Trigonal AuSbAsCl from first principles

The starting structure is that of ZnS (P6_3mc), with S replaced by equal parts of As and Cl and Zn replaced by equal parts of Au and Sb in one ordered arrangement.

We optimised the atoms and lattice with plane-wave PBE+D3(BJ) in VASP, keeping the symmetry.

Computing times, on virtual CPUs of a shared server
Method | k-points | One run
PBE+D3(BJ) (VASP) | 11×11×2 | 2.8 min on 1 CPU
r2SCAN+rVV10 (VASP) | 11×11×2 | 18 min on 1 CPU
One run is the wall time to compute the 8-atom cell from scratch, at fixed geometry with those k-points, plus any analysis of its bands, orbitals and charges, which differs between methods.

A machine-learned potential finds that this structure, once disturbed, distorts and gains at least 158 meV per atom. The density of states is a broadened average over interpolated bands, and can be 20% or more from the value at the Fermi level itself.

{"space_group": "P3m1 (No. 156)", "abc_angstrom": [3.653, 3.653, 17.589], "angles": [90, 90, 120], "sites": [["Cl", "1b", 0.3333, 0.6667, 0.6951], ["Cl", "1b", 0.3333, 0.6667, 0.1382], ["As", "1a", 0, 0, 0.9223], ["As", "1c", 0.6667, 0.3333, 0.4224], ["Sb", "1c", 0.6667, 0.3333, 0.2685], ["Sb", "1b", 0.3333, 0.6667, 0.5145], ["Au", "1a", 0, 0, 0.7896], ["Au", "1b", 0.3333, 0.6667, 0.9994]]}

Property | PBE+D3(BJ)
Formation energy (eV/atom) | 0.046
Volume per atom (Å³) | 25.41
Density of states at E_F (states/eV per atom) | 0.41

It has no band gap in PBE+D3(BJ).

In PBE+D3(BJ) it is unstable against its elements.